Computed properties of BaSr4Te5 (C2/m)

This crystal was derived from BaCa4Te5 (C2/m) by replacing Ca by Sr.

How was it computed?
We optimised the atoms and lattice with plane-wave PBEsol in our DFT code, keeping the symmetry. We then ran the hybrid HSE06 (VASP) on the result. For comparison we relaxed it with the machine-learned potential MACE-MPA-0.

Computing times, on virtual CPUs of a shared AMD EPYC server
Method | k-points | One run
PBEsol (our DFT code) | 6×6×6 | 2 min on 1 CPU
r2SCAN (our DFT code) | 6×6×6 | 67 s on 2 CPUs
B1WC (VASP) | 3×3×3 | not given
HSE06 (VASP) | 3×3×3 | not given
MACE-MPA-0 | n/a | under 1 s on 1 CPU
One run is the wall time to compute the 10-atom cell from scratch, at fixed geometry with those k-points, plus any analysis of its bands, orbitals and charges, which differs between methods.

Spin-orbit coupling is left out of the properties listed below, though the crystal holds Te.

Where are the atoms?
data_BaSr4Te5
_symmetry_space_group_name_H-M 'C2/m'
_symmetry_Int_Tables_number 12
_cell_length_a 15.653
_cell_length_b 4.719
_cell_length_c 11.565
_cell_angle_alpha 90
_cell_angle_beta 119.49
_cell_angle_gamma 90
loop_
_atom_site_label
_atom_site_fract_x
_atom_site_fract_y
_atom_site_fract_z
Sr1 0.2012 0 0.7965
Sr2 0.598 0 0.3996
Te1 0 0 0.5
Te2 0.2026 0 0.3072
Te3 0.3949 0 0.104
Ba1 0 0 0

Ba has 6 Te at 3.40 to 3.42 Å; Sr has 6 Te at 3.29 to 3.35 Å.

What does the calculation predict?
Property | Method and value
Band gap (eV) | PBEsol gives 1.52, HSE06 gives 2.31
Formation energy (eV/atom) | PBEsol gives −1.748, MACE-MPA-0 gives −1.771
Volume per atom (Å³) | PBEsol gives 37.18, MACE-MPA-0 gives 39.12
Mean static permittivity | PBEsol gives 11.8
Bulk modulus (GPa) | MACE-MPA-0 gives 33
Harmonic-mean hole mass (m_e) | PBEsol gives 0.34

In PBEsol the gap is indirect; the valence edge is mainly Te p; the conduction edge is mainly Sr d and Ba d.

What is known of its stability?
At 0 K, PBEsol finds no imaginary vibration at the zone centre.